Cubic LiOsSi2O6 from first principles

LiOsSi2O6 was built from LiOsPb2O6 (Fm-3m; itself made from Ba2LiOsO6 by substitution) by replacing Pb by Si.

PBE: plane-wave DFT (VASP), gave the structure
MACE-MPA-0: machine-learned potential, relaxed for itself
r2SCAN: meta-GGA DFT (our DFT code), relaxed for itself

Computing times, on virtual CPUs of a shared Intel Xeon (Granite Rapids) server
Method | k-points | One run
PBE (VASP) | 7×7×7 | not given
r2SCAN (our DFT code) | 7×7×7 | 13 s on 1 CPU
MACE-MPA-0 | n/a | under 1 s on 1 CPU
One run is the wall time to compute the 10-atom cell from scratch, at fixed geometry with those k-points, plus any analysis of its bands, orbitals and charges, which differs between methods.

A machine-learned potential finds that this structure, once disturbed, distorts and gains at least 972 meV per atom. The density of states is a broadened average over interpolated bands, and can be 20% or more from the value at the Fermi level itself.

The crystal is cubic (Fm-3m). Its primitive cell in JSON:
{"lattice_angstrom": [[0.0, 3.8254, 3.8254], [3.8254, 0.0, 3.8254], [3.8254, 3.8254, 0.0]], "species": ["Li", "O", "O", "O", "O", "O", "O", "Os", "Si", "Si"], "fractional": [[0.5, 0.5, 0.5], [0.2455, 0.7545, 0.2455], [0.7545, 0.7545, 0.2455], [0.7545, 0.2455, 0.7545], [0.2455, 0.2455, 0.7545], [0.2455, 0.7545, 0.7545], [0.7545, 0.2455, 0.2455], [0.0, 0.0, 0.0], [0.75, 0.75, 0.75], [0.25, 0.25, 0.25]]}

At 0 K, PBE in our DFT code finds it unstable, with imaginary vibration at the zone centre (down to 304i cm⁻¹).

Property | PBE | MACE-MPA-0 | r2SCAN
Formation energy (eV/atom) | −0.662 | −0.830 | −0.669
Volume per atom (Å³) | 11.20 | 11.37 | 10.94
Density of states at E_F (states/eV per atom) | 0.30 | n/a | 0.28
Highest phonon at Γ (cm⁻¹) | n/a | 780 | n/a

It has no band gap in PBE, and the states at the Fermi level are mainly Os d and O p.